Relaxed structures: Fe4RhPt

In Fe4RhPt, a fraction x of the Rh atoms was replaced by Co. Every composition used one cell of 12 atoms with 2 of these sites, and the atoms and the lattice relaxed.

Fe4RhPt (P2/m), spin-polarized, relaxed in r2SCAN (VASP):
{"group": "P2/m", "cell": {"a": 4.12, "b": 4.119, "c": 5.042, "beta": 114.09}, "sites": [["Fe", "2m", 0.3265, 0, 0.6527], ["Fe", "2n", 0.1737, 0.5, 0.3477], ["Pt", "1e", 0.5, 0.5, 0], ["Rh", "1a", 0, 0, 0]]}

Fe4RhPt (P2/m), spin-polarized, relaxed in PBEsol (VASP):
{"group": "P2/m", "cell": {"a": 4.085, "b": 4.084, "c": 4.955, "beta": 114.32}, "sites": [["Fe", "2m", 0.3244, 0, 0.6485], ["Fe", "2n", 0.1761, 0.5, 0.3524], ["Pt", "1e", 0.5, 0.5, 0], ["Rh", "1a", 0, 0, 0]]}

Fe8CoRhPt2 (C2/m), spin-polarized, relaxed in PBEsol (VASP):
{"group": "C2/m", "cell": {"a": 8.117, "b": 8.116, "c": 4.905, "beta": 114.43}, "sites": [["Co", "2a", 0, 0, 0], ["Fe", "4i", 0.1592, 0, 0.6539], ["Fe", "4i", 0.1664, 0.5, 0.6484], ["Fe", "8j", 0.0874, 0.2458, 0.3494], ["Pt", "4e", 0.25, 0.25, 0], ["Rh", "2b", 0, 0.5, 0]]}

Fe4CoPt (P2/m), spin-polarized, relaxed in r2SCAN (VASP):
{"group": "P2/m", "cell": {"a": 4.084, "b": 4.09, "c": 4.927, "beta": 114.47}, "sites": [["Co", "1a", 0, 0, 0], ["Fe", "2m", 0.3293, 0, 0.6586], ["Fe", "2n", 0.1706, 0.5, 0.3414], ["Pt", "1e", 0.5, 0.5, 0]]}

Fe4CoPt (P2/m), spin-polarized, relaxed in PBEsol (VASP):
{"group": "P2/m", "cell": {"a": 4.037, "b": 4.037, "c": 4.849, "beta": 114.57}, "sites": [["Co", "1a", 0, 0, 0], ["Fe", "2m", 0.327, 0, 0.6539], ["Fe", "2n", 0.1729, 0.5, 0.346], ["Pt", "1e", 0.5, 0.5, 0]]}
